Relaxed structures: Sc3In2N5

In Sc3In2N5, a fraction x of the In atoms was replaced by Al. Every composition used one cell of 10 atoms with 2 of these sites, and the atoms and the lattice relaxed.

Sc3AlInN5 (Cm), relaxed in r2SCAN (VASP):
{"group": "Cm", "cell": {"a": 10.389, "b": 3.164, "c": 7.749, "beta": 119.26}, "sites": [["Al", "2a", 0.3002, 0.5, 0.2034], ["In", "2a", 0.201, 0, 0.8033], ["N", "2a", 0.1046, 0.5, 0.9178], ["N", "2a", 0.2051, 0, 0.2944], ["N", "2a", 0.3042, 0.5, 0.6941], ["N", "2a", 0.3958, 0, 0.1122], ["N", "2a", 0.4907, 0.5, 0.4826], ["Sc", "2a", 0.0015, 0, 0.0041], ["Sc", "2a", 0.0981, 0.5, 0.3947], ["Sc", "2a", 0.3988, 0, 0.5933]]}

Sc3Al2N5 (C2/m), relaxed in r2SCAN (VASP):
{"group": "C2/m", "cell": {"a": 10.142, "b": 3.057, "c": 7.527, "beta": 118.62}, "sites": [["Al", "4i", 0.2042, 0, 0.8086], ["N", "2c", 0, 0, 0.5], ["N", "4i", 0.112, 0.5, 0.9022], ["N", "4i", 0.2061, 0, 0.2918], ["Sc", "2a", 0, 0, 0], ["Sc", "4i", 0.0988, 0.5, 0.3997]]}
